Trigonal GdFClI from first principles

GdFClI was built from LaFClI (R3m) by replacing La by Gd.

rVV10: plane-wave DFT, gave the structure
HSE06+D3(BJ): hybrid DFT, relaxed for itself
SevenNet-l3i5+D3(BJ): machine-learned potential, relaxed for itself

Computing times, on virtual CPUs of a shared Intel Xeon server
Method | k-points | One run
rVV10 | 8×8×8 | 2.2 min on 1 CPU
r2SCAN+D3(BJ) | 8×8×8 | 2.4 min on 2 CPUs
HISS | 5×5×5 | 2.4 min on 2 CPUs
HSE06+D3(BJ) | 4×4×4 | 4.1 min on 1 CPU
SevenNet-l3i5+D3(BJ) | n/a | 3.5 s on 1 CPU
One run is the wall time to compute the 4-atom cell from scratch, at fixed geometry with those k-points, plus any analysis of its bands, orbitals and charges, which differs between methods. Semilocal runs correct the energies, forces and stresses of HSE06+D3(BJ) for a coarse k-mesh, and a single run's time leaves them out.

Spin-orbit coupling is left out of the properties listed below, though the crystal holds I. The formation energy's elemental references include the I2 molecule. rVV10: Without U the 4f levels lie too near the Fermi level. HSE06+D3(BJ): An open 4f shell can settle in one of several states, which need not be the lowest. HSE06+D3(BJ): In tests on layered crystals, this functional made a layer's own lattice about 1% too small, and put the layers about 3% too close. The HSE06+D3(BJ) k-mesh is coarse, which can put its gap about 0.05 eV off. Bulk GdFClI was computed with parallel spins. At its relaxed geometry under rVV10, the lower of two antiparallel starts ends within 15 meV per magnetic atom, so the true order is left open. The geometry comes from the rVV10 functional, which tends to make lattice constants too large, by up to about 3%.

Property | rVV10 | HSE06+D3(BJ) | SevenNet-l3i5+D3(BJ)
Band gap (eV) | 0.99 | 3.66 | n/a
Formation energy (eV/atom) | −2.853 | −2.932 | −2.762
Spin moment per atom (μB) | 1.75 | 1.75 | n/a
Volume per atom (Å³) | 25.45 | 24.23 | 24.99
Bulk modulus (GPa) | 33 | 36 | 23
Harmonic-mean electron mass (m_e) | n/a | 0.765 | n/a

In rVV10 the valence edge is mainly I p; the conduction edge is mainly Gd f.

At 0 K, rVV10 finds no imaginary vibration at the zone centre.

{"space_group": "R3m (No. 160, hexagonal axes)", "abc_angstrom": [4.085, 4.085, 21.139], "angles": [90, 90, 120], "sites": [["F", "3a", 0, 0, 0.334], ["Cl", "3a", 0, 0, 0.7478], ["I", "3a", 0, 0, 0.5608], ["Gd", "3a", 0, 0, 0.0003]]}